Relaxed structures: Ba3SnO

In Ba3SnO, a fraction x of the Ba atoms was replaced by Sr. Every composition used one cell of 5 atoms with 3 of these sites, and the atoms and the lattice relaxed.

Ba3SnO (Pm-3m), relaxed in MS-B86bl (VASP):
{"group": "Pm-3m", "cell": {"a": 5.493}, "sites": [["Ba", "3c", 0, 0.5, 0.5], ["O", "1b", 0.5, 0.5, 0.5], ["Sn", "1a", 0, 0, 0]]}

Ba3SnO (Pm-3m), relaxed in r2SCAN+D3(BJ) (GPAW):
{"group": "Pm-3m", "cell": {"a": 5.462}, "sites": [["Ba", "3c", 0, 0.5, 0.5], ["O", "1b", 0.5, 0.5, 0.5], ["Sn", "1a", 0, 0, 0]]}

Ba3SnO (Pm-3m), relaxed in AM05 (SIESTA):
{"group": "Pm-3m", "cell": {"a": 5.429}, "sites": [["Ba", "3c", 0, 0.5, 0.5], ["O", "1b", 0.5, 0.5, 0.5], ["Sn", "1a", 0, 0, 0]]}

Ba2SrSnO (P4/mmm), relaxed in PBEsol (GPAW) (doubtful: two programs disagree under PBEsol):
{"group": "P4/mmm", "cell": {"a": 5.397, "c": 5.165}, "sites": [["Ba", "2e", 0, 0.5, 0.5], ["O", "1d", 0.5, 0.5, 0.5], ["Sn", "1a", 0, 0, 0], ["Sr", "1c", 0.5, 0.5, 0]]}

Ba2SrSnO (P4/mmm), relaxed in LDA (Quantum ESPRESSO):
{"group": "P4/mmm", "cell": {"a": 5.324, "c": 5.091}, "sites": [["Ba", "2e", 0, 0.5, 0.5], ["O", "1d", 0.5, 0.5, 0.5], ["Sn", "1a", 0, 0, 0], ["Sr", "1c", 0.5, 0.5, 0]]}

Ba2SrSnO (P4/mmm), relaxed in MS-B86bl (VASP):
{"group": "P4/mmm", "cell": {"a": 5.464, "c": 5.302}, "sites": [["Ba", "2e", 0, 0.5, 0.5], ["O", "1d", 0.5, 0.5, 0.5], ["Sn", "1a", 0, 0, 0], ["Sr", "1c", 0.5, 0.5, 0]]}

Ba2SrSnO (P4/mmm), relaxed in r2SCAN+D3(BJ) (GPAW):
{"group": "P4/mmm", "cell": {"a": 5.436, "c": 5.219}, "sites": [["Ba", "2e", 0, 0.5, 0.5], ["O", "1d", 0.5, 0.5, 0.5], ["Sn", "1a", 0, 0, 0], ["Sr", "1c", 0.5, 0.5, 0]]}

Ba2SrSnO (P4/mmm), relaxed in PBE0 (VASP):
{"group": "P4/mmm", "cell": {"a": 5.411, "c": 5.262}, "sites": [["Ba", "2e", 0, 0.5, 0.5], ["O", "1d", 0.5, 0.5, 0.5], ["Sn", "1a", 0, 0, 0], ["Sr", "1c", 0.5, 0.5, 0]]}

Ba2SrSnO (P4/mmm), relaxed in HSE06 (VASP):
{"group": "P4/mmm", "cell": {"a": 5.417, "c": 5.267}, "sites": [["Ba", "2e", 0, 0.5, 0.5], ["O", "1d", 0.5, 0.5, 0.5], ["Sn", "1a", 0, 0, 0], ["Sr", "1c", 0.5, 0.5, 0]]}

Ba2SrSnO (P4/mmm), relaxed in AM05 (SIESTA):
{"group": "P4/mmm", "cell": {"a": 5.406, "c": 5.19}, "sites": [["Ba", "2e", 0, 0.5, 0.5], ["O", "1d", 0.5, 0.5, 0.5], ["Sn", "1a", 0, 0, 0], ["Sr", "1c", 0.5, 0.5, 0]]}

BaSr2SnO (P4/mmm), relaxed in PBEsol (GPAW) (doubtful: two programs disagree under PBEsol):
{"group": "P4/mmm", "cell": {"a": 5.156, "c": 5.344}, "sites": [["Ba", "1c", 0.5, 0.5, 0], ["O", "1d", 0.5, 0.5, 0.5], ["Sn", "1a", 0, 0, 0], ["Sr", "2e", 0, 0.5, 0.5]]}

BaSr2SnO (P4/mmm), relaxed in MS-B86bl (VASP):
{"group": "P4/mmm", "cell": {"a": 5.266, "c": 5.405}, "sites": [["Ba", "1c", 0.5, 0.5, 0], ["O", "1d", 0.5, 0.5, 0.5], ["Sn", "1a", 0, 0, 0], ["Sr", "2e", 0, 0.5, 0.5]]}

BaSr2SnO (P4/mmm), relaxed in PBE0 (VASP):
{"group": "P4/mmm", "cell": {"a": 5.22, "c": 5.336}, "sites": [["Ba", "1c", 0.5, 0.5, 0], ["O", "1d", 0.5, 0.5, 0.5], ["Sn", "1a", 0, 0, 0], ["Sr", "2e", 0, 0.5, 0.5]]}

BaSr2SnO (P4/mmm), relaxed in AM05 (SIESTA):
{"group": "P4/mmm", "cell": {"a": 5.174, "c": 5.349}, "sites": [["Ba", "1c", 0.5, 0.5, 0], ["O", "1d", 0.5, 0.5, 0.5], ["Sn", "1a", 0, 0, 0], ["Sr", "2e", 0, 0.5, 0.5]]}

Sr3SnO (Pm-3m), relaxed in MS-B86bl (VASP):
{"group": "Pm-3m", "cell": {"a": 5.203}, "sites": [["O", "1b", 0.5, 0.5, 0.5], ["Sn", "1a", 0, 0, 0], ["Sr", "3c", 0, 0.5, 0.5]]}

Sr3SnO (Pm-3m), relaxed in PBE0 (VASP):
{"group": "Pm-3m", "cell": {"a": 5.148}, "sites": [["O", "1b", 0.5, 0.5, 0.5], ["Sn", "1a", 0, 0, 0], ["Sr", "3c", 0, 0.5, 0.5]]}

Sr3SnO (Pm-3m), relaxed in HSE06 (VASP):
{"group": "Pm-3m", "cell": {"a": 5.153}, "sites": [["O", "1b", 0.5, 0.5, 0.5], ["Sn", "1a", 0, 0, 0], ["Sr", "3c", 0, 0.5, 0.5]]}
